Ga8Al2N4As3P3 (Pm)

This crystal was built from Ga4AlN2P3 (R3m; itself made from GaP by substitution) by replacing 50% of the P by As in an ordered pattern.

VASP relaxed the cell in r2SCAN, with PBE PAW potentials (N, Al, P, Ga_d, As), a 520 eV cutoff, Gaussian smearing of 0.1 eV. A copy was also relaxed with PBEsol (VASP) and the machine-learned potential SevenNet-l3i5.

Computing times, on virtual CPUs of a shared AMD EPYC server
Method | k-points | One run
r2SCAN (VASP) | 9×5×2 | 3.2 min on 16 CPUs
PBEsol (VASP) | 9×5×2 | 3 min on 8 CPUs
mBEEF (VASP) | 9×5×2 | 5.2 min on 8 CPUs
HSE06 (VASP) | 10×6×2 | 3.2 h on 16 CPUs
SevenNet-l3i5 | n/a | under 1 s on 1 CPU
One run is the wall time to compute the 20-atom cell from scratch, at fixed geometry with those k-points, plus any analysis of its bands, orbitals and charges, which differs between methods. HSE06 (VASP) takes its exact exchange from every second k-point along each axis.

The formation energy's elemental references include orthorhombic P. The density of states is a broadened average over interpolated bands, and can be 20% or more from the value at the Fermi level itself.

Property | r2SCAN | PBEsol | SevenNet-l3i5
Formation energy (eV/atom) | −0.327 | −0.235 | −0.232
Volume per atom (Å³) | 17.22 | 17.14 | 17.68
Bulk modulus (GPa) | n/a | n/a | 88
Density of states within 0.4 eV of E_F (states/eV per atom) | 0.07 | 0.09 | n/a

It has no band gap in r2SCAN. It has none in HSE06 either.

At 0 K, SevenNet-l3i5 finds no imaginary vibration at the zone centre. Its r2SCAN energy of mixing from Ga4AlN2P3 and Ga4AlN2As3 in the R3m structure is +4 meV/atom.

The crystal is monoclinic (Pm). Its primitive cell in POSCAR format:
Ga8Al2N4As3P3
1.0
3.6428 0 0
0 -6.3285 0.0036
0 2.1181 -14.9436
N Al As P Ga
4 2 3 3 8
Direct
0.5 0.0539 0.6564
0 0.5512 0.6579
0.5 0.8496 0.0492
0 0.3501 0.0474
0.5 0.8956 0.1747
0 0.3881 0.1729
0 0.9504 0.8523
0 0.156 0.4599
0 0.7455 0.2425
0.5 0.4508 0.8515
0.5 0.6499 0.4624
0.5 0.2475 0.2367
0 0.0042 0.0127
0.5 0.5028 0.0095
0.5 0.1027 0.787
0 0.5905 0.7888
0 0.2092 0.6216
0.5 0.7039 0.621
0 0.7933 0.4029
0.5 0.3048 0.3928